CoCd (P-6m2)

This crystal was derived from CoZn (P-6m2; itself made from Co by substitution) by replacing Zn by Cd.

How was it computed?
We optimised the atoms and lattice with plane-wave PBEsol in GPAW, keeping the symmetry. We then ran SCAN (VASP) on the result. For comparison we relaxed it with the machine-learned potential MACE-MPA-0 and optB86b-vdW (VASP).

Computing times, on virtual CPUs of a shared server
Method | k-points | One run
PBEsol (GPAW) | 16×16×8 | 83 s on 2 CPUs
optB86b-vdW (VASP) | 16×16×8 | not given
SCAN (VASP) | 16×16×8 | not given
MACE-MPA-0 | n/a | under 1 s on 1 CPU
One run is the wall time to compute the 2-atom cell from scratch, at fixed geometry with those k-points, plus any analysis of its bands, orbitals and charges, which differs between methods.

A machine-learned potential finds that this structure, once disturbed, distorts and gains at least 146 meV per atom. The density of states is a broadened average over interpolated bands, and can be 20% or more from the value at the Fermi level itself. The Fermi velocity is from interpolated bands, which at times puts it 10 to 20% too low. The spins were started parallel, and another order may lie lower.

What does the calculation predict?
Property | PBEsol | MACE-MPA-0 | SCAN | optB86b-vdW
Formation energy (eV/atom) | 0.414 | 0.419 | n/a | n/a
Spin moment per atom (μB) | 0.72 | n/a | 0.92 | 0.72
Volume per atom (Å³) | 14.74 | 15.76 | n/a | 15.23
Bulk modulus (GPa) | n/a | 114 | n/a | n/a
Density of states at E_F (states/eV per atom) | 1.26 | n/a | 0.69 | 1.32
Mean Fermi velocity (10⁵ m/s) | 2.4 | n/a | 4.3 | 2.3

It has no band gap in PBEsol, and the states at the Fermi level are mainly Co d.

What is known of its stability?
At 0 K, MACE-MPA-0 finds it unstable, with imaginary vibration in a supercell of 64 atoms (down to 106i cm⁻¹). In PBEsol it is unstable against its elements.

Where are the atoms?
The crystal is hexagonal (P-6m2). Its primitive cell in extended XYZ format, in Å:
2
Lattice="-1.3875 2.4033 0 -1.3875 -2.4033 0 0 0 4.4197" pbc="T T T"
Co -1.388 -0.801 2.21
Cd 0 0 0